Relaxed structures: MgSe

In MgSe, every Mg atom was replaced by Ca, Zn or Cd. Each began in the structure of MgSe, and the atoms and the lattice relaxed within its symmetry.

MgSe (P63/mmc), relaxed in PBEsol (VASP):
{"group": "P6_3/mmc", "cell": {"a": 3.829, "c": 6.391}, "sites": [["Mg", "2a", 0, 0, 0], ["Se", "2c", "1/3", "2/3", 0.25]]}

MgSe (P63/mmc), relaxed in OFR2 (VASP):
{"group": "P6_3/mmc", "cell": {"a": 3.814, "c": 6.35}, "sites": [["Mg", "2a", 0, 0, 0], ["Se", "2c", "1/3", "2/3", 0.25]]}

MgSe (P63/mmc), relaxed in B1WC (VASP):
{"group": "P6_3/mmc", "cell": {"a": 3.815, "c": 6.376}, "sites": [["Mg", "2a", 0, 0, 0], ["Se", "2c", "1/3", "2/3", 0.25]]}

MgSe (P63/mmc), relaxed in HSE06 (VASP):
{"group": "P6_3/mmc", "cell": {"a": 3.836, "c": 6.395}, "sites": [["Mg", "2a", 0, 0, 0], ["Se", "2c", "1/3", "2/3", 0.25]]}

MgSe (P63/mmc), relaxed in optB88-vdW (SIESTA):
{"group": "P6_3/mmc", "cell": {"a": 3.894, "c": 6.482}, "sites": [["Mg", "2a", 0, 0, 0], ["Se", "2c", "1/3", "2/3", 0.25]]}

CaSe (P63/mmc), relaxed in PBEsol (VASP):
{"group": "P6_3/mmc", "cell": {"a": 4.088, "c": 7.113}, "sites": [["Ca", "2a", 0, 0, 0], ["Se", "2c", "1/3", "2/3", 0.25]]}

CaSe (P63/mmc), relaxed in OFR2 (VASP):
{"group": "P6_3/mmc", "cell": {"a": 4.085, "c": 7.101}, "sites": [["Ca", "2a", 0, 0, 0], ["Se", "2c", "1/3", "2/3", 0.25]]}

CaSe (P63/mmc), relaxed in B1WC (VASP):
{"group": "P6_3/mmc", "cell": {"a": 4.088, "c": 7.113}, "sites": [["Ca", "2a", 0, 0, 0], ["Se", "2c", "1/3", "2/3", 0.25]]}

CaSe (P63/mmc), relaxed in HSE06 (VASP):
{"group": "P6_3/mmc", "cell": {"a": 4.136, "c": 7.181}, "sites": [["Ca", "2a", 0, 0, 0], ["Se", "2c", "1/3", "2/3", 0.25]]}

CaSe (P63/mmc), relaxed in optB88-vdW (SIESTA):
{"group": "P6_3/mmc", "cell": {"a": 4.142, "c": 7.176}, "sites": [["Ca", "2a", 0, 0, 0], ["Se", "2c", "1/3", "2/3", 0.25]]}

ZnSe (P63/mmc), unstable to distortion according to a learned potential, relaxed in PBEsol (VASP):
{"group": "P6_3/mmc", "cell": {"a": 3.754, "c": 6.075}, "sites": [["Se", "2c", "1/3", "2/3", 0.25], ["Zn", "2a", 0, 0, 0]]}

ZnSe (P63/mmc), unstable to distortion according to a learned potential, relaxed in OFR2 (VASP):
{"group": "P6_3/mmc", "cell": {"a": 3.75, "c": 6.095}, "sites": [["Se", "2c", "1/3", "2/3", 0.25], ["Zn", "2a", 0, 0, 0]]}

ZnSe (P63/mmc), unstable to distortion according to a learned potential, relaxed in HSE06 (VASP):
{"group": "P6_3/mmc", "cell": {"a": 3.79, "c": 6.135}, "sites": [["Se", "2c", "1/3", "2/3", 0.25], ["Zn", "2a", 0, 0, 0]]}

ZnSe (P63/mmc), unstable to distortion according to a learned potential, relaxed in optB88-vdW (SIESTA):
{"group": "P6_3/mmc", "cell": {"a": 3.848, "c": 6.239}, "sites": [["Se", "2c", "1/3", "2/3", 0.25], ["Zn", "2a", 0, 0, 0]]}

CdSe (P63/mmc), relaxed in PBEsol (VASP):
{"group": "P6_3/mmc", "cell": {"a": 3.993, "c": 6.58}, "sites": [["Cd", "2a", 0, 0, 0], ["Se", "2c", "1/3", "2/3", 0.25]]}

CdSe (P63/mmc), relaxed in r2SCAN (GPAW):
{"group": "P6_3/mmc", "cell": {"a": 4.015, "c": 6.653}, "sites": [["Cd", "2a", 0, 0, 0], ["Se", "2c", "1/3", "2/3", 0.25]]}

CdSe (P63/mmc), relaxed in OFR2 (VASP):
{"group": "P6_3/mmc", "cell": {"a": 3.988, "c": 6.608}, "sites": [["Cd", "2a", 0, 0, 0], ["Se", "2c", "1/3", "2/3", 0.25]]}

CdSe (P63/mmc), relaxed in HSE06 (VASP):
{"group": "P6_3/mmc", "cell": {"a": 4.021, "c": 6.66}, "sites": [["Cd", "2a", 0, 0, 0], ["Se", "2c", "1/3", "2/3", 0.25]]}

CdSe (P63/mmc), relaxed in optB88-vdW (SIESTA):
{"group": "P6_3/mmc", "cell": {"a": 4.071, "c": 6.742}, "sites": [["Cd", "2a", 0, 0, 0], ["Se", "2c", "1/3", "2/3", 0.25]]}
